Crystal record: TaNbSe (I4mm)

This crystal was derived from Ta2S (P4/nmm) by making a 1 + 1 superlattice of Ta and Nb (100) planes, then replacing S by Se, then rearranging the Nb and Ta atoms into a pattern of space group I4mm.

Method
The geometry is from r2SCAN+D3(BJ) (our DFT code, 500 eV cutoff) under symmetry constraints. Single-point runs followed with the hybrid HSE06+D3(BJ) (our DFT code) and mTASK (VASP). Values from rVV10 (our DFT code) follow a separate relaxation.

Computing times, on virtual CPUs of a shared AMD EPYC server
Method | k-points | One run
r2SCAN+D3(BJ) (our DFT code) | 7×7×7 | 2.1 min on 1 CPU
r2SCAN+D3(BJ) (VASP) | 7×7×7 | not given
rVV10 (our DFT code) | 7×7×7 | 85 s on 1 CPU
mTASK (VASP) | 7×7×7 | not given
r2SCAN+D3(BJ)+SOC (our DFT code) | 7×7×7 | 4.9 min on 8 CPUs
HSE03 (our DFT code) | 7×7×7 | 1.8 min on 16 CPUs
HSE06+D3(BJ) (our DFT code) | 7×7×7 | 1.8 min on 16 CPUs
One run is the wall time to compute the 12-atom cell from scratch, at fixed geometry with those k-points, plus any analysis of its bands, orbitals and charges, which differs between methods.

HSE06+D3(BJ) tends to make a metal's bands too wide and its moments too large, so a GGA is often nearer to measurement. mTASK is a more strongly nonlocal form of the meta-GGA TASK, made for the gaps of low-dimensional materials. The density of states is a broadened average over interpolated bands, and can be 20% or more from the value at the Fermi level itself. The k-mesh alone can make changes of about 3% in the density of states, so its trend here is hardly resolved.

Structure
data_TaNbSe
_symmetry_space_group_name_H-M 'I4mm'
_symmetry_Int_Tables_number 107
_cell_length_a 4.772
_cell_length_b 4.772
_cell_length_c 19.644
_cell_angle_alpha 90
_cell_angle_beta 90
_cell_angle_gamma 90
loop_
_atom_site_label
_atom_site_fract_x
_atom_site_fract_y
_atom_site_fract_z
Se1 0 0 0.4324
Se2 0 0 0.9315
Se3 0 0.5 0.0675
Nb1 0 0 0.289
Ta1 0 0 0.7883
Ta2 0 0.5 0.2114
Ta3 0 0 0.6281
Nb2 0 0 0.1265
Nb3 0 0.5 0.3731

Properties
Formation energy (eV/atom): r2SCAN+D3(BJ) gives −0.600, rVV10 gives −0.456
Volume per atom (Å³): r2SCAN+D3(BJ) gives 18.64, rVV10 gives 19.72
Density of states within 0.4 eV of E_F (states/eV per atom): r2SCAN+D3(BJ) gives 0.55, HSE06+D3(BJ) gives 0.47, rVV10 gives 0.64, mTASK gives 0.49

It has no band gap in r2SCAN+D3(BJ), and the states at the Fermi level are mainly Nb d and Ta d. It has none in HSE03 or HSE06+D3(BJ) either.